Relaxed structures: Pd3Au2AgIn2

In Pd3Au2AgIn2, every Au atom was replaced by Co, Ni or Cu. Each began in the structure of Pd3Au2AgIn2, and the atoms and the lattice relaxed within its symmetry.

Pd3Au2AgIn2 (R3m), unstable to distortion according to a learned potential, relaxed in PBEsol:
{"group": "R3m", "cell": {"a": 4.546, "c": 22.334}, "sites": [["Ag", "3a", 0, 0, 0.1239], ["Au", "3a", 0, 0, 0.2504], ["Au", "3a", 0, 0, 0.7496], ["In", "3a", 0, 0, 0.5032], ["In", "3a", 0, 0, 0.997], ["Pd", "3a", 0, 0, 0.3757], ["Pd", "3a", 0, 0, 0.6262], ["Pd", "3a", 0, 0, 0.874]]}

Pd3Au2AgIn2 (R3m), unstable to distortion according to a learned potential, relaxed in HSE06:
{"group": "R3m", "cell": {"a": 4.59, "c": 22.572}, "sites": [["Ag", "3a", 0, 0, 0.8764], ["Au", "3a", 0, 0, 0.2506], ["Au", "3a", 0, 0, 0.7495], ["In", "3a", 0, 0, 0.0038], ["In", "3a", 0, 0, 0.4957], ["Pd", "3a", 0, 0, 0.1266], ["Pd", "3a", 0, 0, 0.3736], ["Pd", "3a", 0, 0, 0.6238]]}

Pd3Co2AgIn2 (R3m), spin-polarized, unstable to distortion according to a learned potential, relaxed in PBEsol:
{"group": "R3m", "cell": {"a": 4.411, "c": 21.652}, "sites": [["Ag", "3a", 0, 0, 0.8755], ["Co", "3a", 0, 0, 0.252], ["Co", "3a", 0, 0, 0.7481], ["In", "3a", 0, 0, 0.002], ["In", "3a", 0, 0, 0.4979], ["Pd", "3a", 0, 0, 0.1262], ["Pd", "3a", 0, 0, 0.3746], ["Pd", "3a", 0, 0, 0.6235]]}

Pd3Co2AgIn2 (R3m), spin-polarized, unstable to distortion according to a learned potential, relaxed in HSE06 (doubtful):
{"group": "R3m", "cell": {"a": 4.512, "c": 22.17}, "sites": [["Ag", "3a", 0, 0, 0.8758], ["Co", "3a", 0, 0, 0.2523], ["Co", "3a", 0, 0, 0.7478], ["In", "3a", 0, 0, 0.0028], ["In", "3a", 0, 0, 0.4971], ["Pd", "3a", 0, 0, 0.1261], ["Pd", "3a", 0, 0, 0.3742], ["Pd", "3a", 0, 0, 0.6239]]}

Pd3Ni2AgIn2 (R3m), unstable to distortion according to a learned potential, relaxed in PBEsol:
{"group": "R3m", "cell": {"a": 4.394, "c": 21.543}, "sites": [["Ag", "3a", 0, 0, 0.1241], ["In", "3a", 0, 0, 0.5022], ["In", "3a", 0, 0, 0.9979], ["Ni", "3a", 0, 0, 0.2506], ["Ni", "3a", 0, 0, 0.7493], ["Pd", "3a", 0, 0, 0.3756], ["Pd", "3a", 0, 0, 0.6259], ["Pd", "3a", 0, 0, 0.8744]]}

Pd3Ni2AgIn2 (R3m), unstable to distortion according to a learned potential, relaxed in HSE06:
{"group": "R3m", "cell": {"a": 4.429, "c": 21.703}, "sites": [["Ag", "3a", 0, 0, 0.8763], ["In", "3a", 0, 0, 0.0029], ["In", "3a", 0, 0, 0.4969], ["Ni", "3a", 0, 0, 0.2506], ["Ni", "3a", 0, 0, 0.7495], ["Pd", "3a", 0, 0, 0.1263], ["Pd", "3a", 0, 0, 0.3736], ["Pd", "3a", 0, 0, 0.6239]]}

Pd3Cu2AgIn2 (R3m), unstable to distortion according to a learned potential, relaxed in PBEsol:
{"group": "R3m", "cell": {"a": 4.424, "c": 21.706}, "sites": [["Ag", "3a", 0, 0, 0.8761], ["Cu", "3a", 0, 0, 0.2511], ["Cu", "3a", 0, 0, 0.7488], ["In", "3a", 0, 0, 0.0025], ["In", "3a", 0, 0, 0.4974], ["Pd", "3a", 0, 0, 0.126], ["Pd", "3a", 0, 0, 0.374], ["Pd", "3a", 0, 0, 0.624]]}

Pd3Cu2AgIn2 (R3m), unstable to distortion according to a learned potential, relaxed in HSE06:
{"group": "R3m", "cell": {"a": 4.476, "c": 21.981}, "sites": [["Ag", "3a", 0, 0, 0.1235], ["Cu", "3a", 0, 0, 0.2514], ["Cu", "3a", 0, 0, 0.7486], ["In", "3a", 0, 0, 0.5035], ["In", "3a", 0, 0, 0.9967], ["Pd", "3a", 0, 0, 0.3765], ["Pd", "3a", 0, 0, 0.6263], ["Pd", "3a", 0, 0, 0.8734]]}

Pd3Cu2AgIn2 (R3m), held on the lattice of Pd3Au2AgIn2, relaxed in r2SCAN:
{"group": "R3m", "cell": {"a": 4.582, "c": 22.529}, "sites": [["Ag", "3a", 0, 0, 0.877], ["Cu", "3a", 0, 0, 0.2521], ["Cu", "3a", 0, 0, 0.7477], ["In", "3a", 0, 0, 0.0039], ["In", "3a", 0, 0, 0.4958], ["Pd", "3a", 0, 0, 0.127], ["Pd", "3a", 0, 0, 0.3734], ["Pd", "3a", 0, 0, 0.6231]]}

Pd3Cu2AgIn2 (R3m), held on the lattice of Pd3Au2AgIn2, relaxed in PBEsol:
{"group": "R3m", "cell": {"a": 4.546, "c": 22.334}, "sites": [["Ag", "3a", 0, 0, 0.8766], ["Cu", "3a", 0, 0, 0.2518], ["Cu", "3a", 0, 0, 0.7481], ["In", "3a", 0, 0, 0.0033], ["In", "3a", 0, 0, 0.4965], ["Pd", "3a", 0, 0, 0.1265], ["Pd", "3a", 0, 0, 0.3736], ["Pd", "3a", 0, 0, 0.6236]]}

Pd3Cu2AgIn2 (R3m), held on the lattice of Pd3Au2AgIn2, relaxed in HSE06:
{"group": "R3m", "cell": {"a": 4.59, "c": 22.572}, "sites": [["Ag", "3a", 0, 0, 0.8769], ["Cu", "3a", 0, 0, 0.252], ["Cu", "3a", 0, 0, 0.7479], ["In", "3a", 0, 0, 0.0043], ["In", "3a", 0, 0, 0.4954], ["Pd", "3a", 0, 0, 0.1272], ["Pd", "3a", 0, 0, 0.3733], ["Pd", "3a", 0, 0, 0.623]]}
